Computed properties of Cd4SnTe5 (R-3m)

Cd4SnTe5 was built from Pb4SnS5 (Cm; itself made from PbS by substitution) by replacing Pb by Cd, then replacing S by Te.

How was it computed?
The geometry is from r2SCAN (VASP, 450 eV cutoff) under symmetry constraints. Single-point runs followed with all-electron LDA (FLEUR). Values from PBEsol (VASP) and the machine-learned potential PET-OMat-S follow a separate relaxation.

Computing times, on virtual CPUs of a shared Intel Xeon server
Method | k-points | One run
r2SCAN (VASP) | 8×8×8 | not given
PBEsol (VASP) | 8×8×8 | not given
LDA (FLEUR) | 8×8×8 | 7.2 min on 8 CPUs
TPSS (VASP) | 8×8×8 | not given
PET-OMat-S | n/a | under 1 s on 1 CPU
One run is the wall time to compute the 10-atom cell from scratch, at fixed geometry with those k-points, plus any analysis of its bands, orbitals and charges, which differs between methods.

A machine-learned potential finds that this structure, once disturbed, distorts and gains at least 47 meV per atom. The density of states is a broadened average over interpolated bands, and can be 20% or more from the value at the Fermi level itself.

Where are the atoms?
data_Cd4SnTe5
_symmetry_space_group_name_H-M 'R-3m'
_symmetry_Int_Tables_number 166
_cell_length_a 4.335
_cell_length_b 4.335
_cell_length_c 53.145
_cell_angle_alpha 90
_cell_angle_beta 90
_cell_angle_gamma 120
loop_
_atom_site_label
_atom_site_fract_x
_atom_site_fract_y
_atom_site_fract_z
Te1 0 0 0.3996
Te2 0 0 0
Te3 0 0 0.2017
Sn1 0 0 0.5
Cd1 0 0 0.0972
Cd2 0 0 0.3011

What does the calculation predict?
Property | r2SCAN | PBEsol | PET-OMat-S | LDA
Formation energy (eV/atom) | −0.384 | −0.283 | −0.291 | n/a
Volume per atom (Å³) | 28.82 | 27.72 | 29.59 | n/a
Density of states at E_F (states/eV per atom) | 0.14 | 0.19 | n/a | 0.22

It has no band gap in r2SCAN.

What is known of its stability?
At 0 K, PET-OMat-S finds it unstable, with imaginary vibration at the zone centre (down to 35i cm⁻¹).